Relaxed structures: InSnSe3

One point defect at a time was put into InSnSe3: Se vacancy (next to 2 In and 1 Sn); Se-on-In antisite; Sn interstitial. The perfect cell has 30 atoms. Its lattice was held, and the atoms relaxed.

InSnSe3 (P-1), relaxed in r2SCAN:
{"group": "P-1", "cell": {"a": 6.244, "b": 7.022, "c": 7.648, "alpha": 107.13, "beta": 90.58, "gamma": 115.17}, "sites": [["In", "2i", 0.2539, 0.1676, 0.407], ["Se", "2i", 0.1848, 0.8597, 0.0719], ["Se", "2i", 0.1884, 0.8631, 0.5769], ["Se", "2i", 0.5, 0.5019, 0.7372], ["Sn", "2i", 0.4075, 0.1772, 0.9085]]}

A neutral Se vacancy (next to 2 In and 1 Sn) in InSnSe3 (P-1), 30-atom cell, relaxed in r2SCAN:
29
Lattice="3.1934 3.8164 7.2205 6.3174 2.5254 -7.2225 -9.2209 6.3693 0.0177" pbc="T T T"
Se -1.248 7.838 -6.628
Se 1.886 4.87 -5.367
Se 4.761 2.361 -4.246
In -1.79 8.918 -4.246
Se -1.389 6.479 -3.067
In 1.336 6.277 -2.979
In -4.319 6.372 -2.925
Se 1.794 3.868 -1.879
Se -1.17 10.218 -1.909
Se 1.605 7.433 -0.552
Sn 5.052 7.521 -0.637
Sn -1.128 7.68 -0.622
Sn 2.024 1.365 -0.549
Se -4.502 7.574 -0.543
Sn -4.817 5.038 0.614
Se 4.885 5.026 0.605
Sn -1.721 11.381 0.595
Sn 1.288 5.056 0.684
Se -1.391 5.206 0.818
Se -1.177 9.016 1.861
Se 1.489 2.575 1.962
In -2.043 6.72 2.875
Se 1.809 6.179 3.043
In 4.481 6.342 2.975
Se -4.597 6.157 3.116
In 2.232 3.789 4.263
Se -4.301 10.366 4.264
Se -1.212 7.634 5.154
Se 1.553 4.851 6.635

A neutral Se vacancy (next to 2 In and 1 Sn) in InSnSe3 (P-1), 30-atom cell, relaxed in PBEsol:
29
Lattice="3.0804 3.8295 7.2303 6.1096 2.4619 -7.2012 -8.9111 6.3205 0.0622" pbc="T T T"
Se -1.249 7.665 -6.551
Se 1.923 4.856 -5.325
Se 4.557 2.342 -4.252
In -1.674 8.765 -4.158
Se -1.373 6.346 -2.962
In 1.3 6.23 -2.943
In -4.368 6.32 -2.888
Se 1.891 3.845 -1.871
Se -1.108 10.093 -1.849
Sn 1.773 1.33 -0.514
Se 1.634 7.42 -0.548
Se -4.338 7.54 -0.506
Sn 4.748 7.497 -0.538
Sn -1.213 7.583 -0.544
Sn -4.589 5.02 0.625
Sn -1.586 11.303 0.643
Sn 1.39 5.038 0.669
Se 4.663 4.98 0.667
Se -1.341 5.146 0.84
Se -0.997 8.933 1.92
Se 1.289 2.559 1.97
In -1.896 6.666 2.924
In 4.388 6.332 3.023
Se -4.474 6.163 3.104
Se 1.713 6.179 3.06
In 2.056 3.775 4.237
Se -4.153 10.286 4.33
Se -1.137 7.594 5.239
Se 1.567 4.886 6.608

A neutral Se-on-In antisite in InSnSe3 (P-1), 30-atom cell, relaxed in r2SCAN:
30
Lattice="3.1934 3.8164 7.2205 6.3174 2.5254 -7.2225 -9.2209 6.3693 0.0177" pbc="T T T"
Se -1.249 7.749 -6.561
Se 1.519 4.995 -5.356
Se -1.563 8.618 -4.368
Se 4.243 2.376 -4.248
Se -1.51 6.578 -3.089
In 2.283 6.273 -2.987
In -4.254 6.501 -2.954
Se 4.953 6.565 -3.023
Se 1.52 3.902 -1.88
Se -1.357 10.275 -1.76
Sn 1.984 1.421 -0.631
Sn -0.924 7.77 -0.624
Sn 5.272 7.755 -0.63
Se 1.751 7.375 -0.546
Se -4.551 7.523 -0.507
Se 4.717 5.245 0.402
Se -1.351 5.28 0.563
Sn -1.894 11.328 0.627
Sn -4.84 5.044 0.671
Sn 1.271 4.985 0.698
Se 1.543 2.608 1.855
Se -1.3 8.953 1.922
In 4.65 6.189 2.939
Se 1.822 6.179 2.999
In -1.824 6.416 2.977
Se -4.466 6.169 3.084
In 2.063 3.816 4.28
Se -4.488 10.213 4.298
Se -1.255 7.688 5.337
Se 1.583 4.879 6.749

A neutral Se-on-In antisite in InSnSe3 (P-1), 30-atom cell, relaxed in PBEsol:
30
Lattice="3.0804 3.8295 7.2303 6.1096 2.4619 -7.2012 -8.9111 6.3205 0.0622" pbc="T T T"
Se -1.289 7.724 -6.491
Se 1.408 4.934 -5.297
Se -1.566 8.73 -4.293
Se 4.132 2.367 -4.215
Se -1.359 6.576 -3.078
In 2.177 6.185 -2.953
Se 4.853 6.48 -2.991
In -4.091 6.429 -2.892
Se 1.327 3.814 -1.882
Se -1.42 10.141 -1.782
Sn 1.904 1.392 -0.648
Sn -0.945 7.693 -0.608
Sn 5.034 7.684 -0.567
Se 1.751 7.295 -0.507
Se -4.319 7.5 -0.455
Se 4.511 5.171 0.43
Se -1.409 5.226 0.561
Sn 1.246 4.909 0.706
Sn -4.643 5.022 0.721
Sn -1.752 11.224 0.714
Se 1.712 2.527 1.86
Se -1.096 8.86 1.975
Se 1.669 6.128 3.041
In 4.473 6.125 2.955
In -1.715 6.383 2.997
Se -4.359 6.154 3.146
In 1.921 3.812 4.349
Se -4.303 10.115 4.382
Se -1.267 7.687 5.386
Se 1.597 4.891 6.806

A neutral Sn interstitial in InSnSe3 (P-1), 30-atom cell, relaxed in r2SCAN:
31
Lattice="3.1934 3.8164 7.2205 6.3174 2.5254 -7.2225 -9.2209 6.3693 0.0177" pbc="T T T"
Se -1.284 7.704 -6.682
Sn 4.895 5.033 -5.375
Se 1.763 5.034 -5.267
In -1.665 8.789 -4.268
Se 4.812 2.379 -4.186
Se -1.285 6.467 -3.004
Se 4.768 6.555 -2.994
In -3.953 6.257 -2.882
In 2.049 6.386 -2.875
Se 1.709 3.874 -1.963
Se -1.4 10.212 -1.916
Sn 1.953 1.259 -0.747
Se -4.545 7.476 -0.588
Sn 5.156 7.679 -0.571
Sn -0.979 7.771 -0.634
Se 1.704 7.582 -0.502
Sn -4.92 5.048 0.629
Se 4.818 5.228 0.599
Se -1.364 5.281 0.625
Sn 1.415 5.116 0.656
Sn -1.723 11.323 0.671
Se 1.492 2.429 1.924
Se -1.334 8.903 1.98
In 4.33 6.366 3.003
In -1.971 6.455 2.986
Se -4.641 6.224 3.066
Se 1.677 6.154 3.143
Se -4.389 10.275 4.084
In 2.197 3.712 4.186
Se -1.33 7.657 5.3
Se 1.574 4.87 6.595

A neutral Sn interstitial in InSnSe3 (P-1), 30-atom cell, relaxed in PBEsol:
31
Lattice="3.0804 3.8295 7.2303 6.1096 2.4619 -7.2012 -8.9111 6.3205 0.0622" pbc="T T T"
Se -1.307 7.577 -6.637
Sn 4.709 4.968 -5.349
Se 1.703 4.969 -5.224
Se 4.603 2.352 -4.151
In -1.543 8.682 -4.218
Se -1.198 6.378 -2.943
Se 4.669 6.456 -2.946
In -3.885 6.212 -2.838
In 1.934 6.344 -2.822
Se 1.635 3.824 -1.916
Se -1.454 10.128 -1.862
Sn 1.821 1.243 -0.719
Sn -1.026 7.707 -0.577
Se -4.339 7.461 -0.527
Sn 4.885 7.61 -0.508
Se 1.701 7.544 -0.441
Se -1.381 5.193 0.632
Se 4.616 5.153 0.629
Sn -4.689 5.03 0.651
Sn 1.44 5.063 0.662
Sn -1.558 11.276 0.725
Se 1.504 2.423 1.897
Se -1.243 8.834 2.02
In 4.239 6.306 3.034
In -1.817 6.389 3.017
Se -4.516 6.218 3.087
Se 1.566 6.12 3.151
In 2.074 3.707 4.202
Se -4.189 10.199 4.17
Se -1.329 7.63 5.356
Se 1.569 4.943 6.611
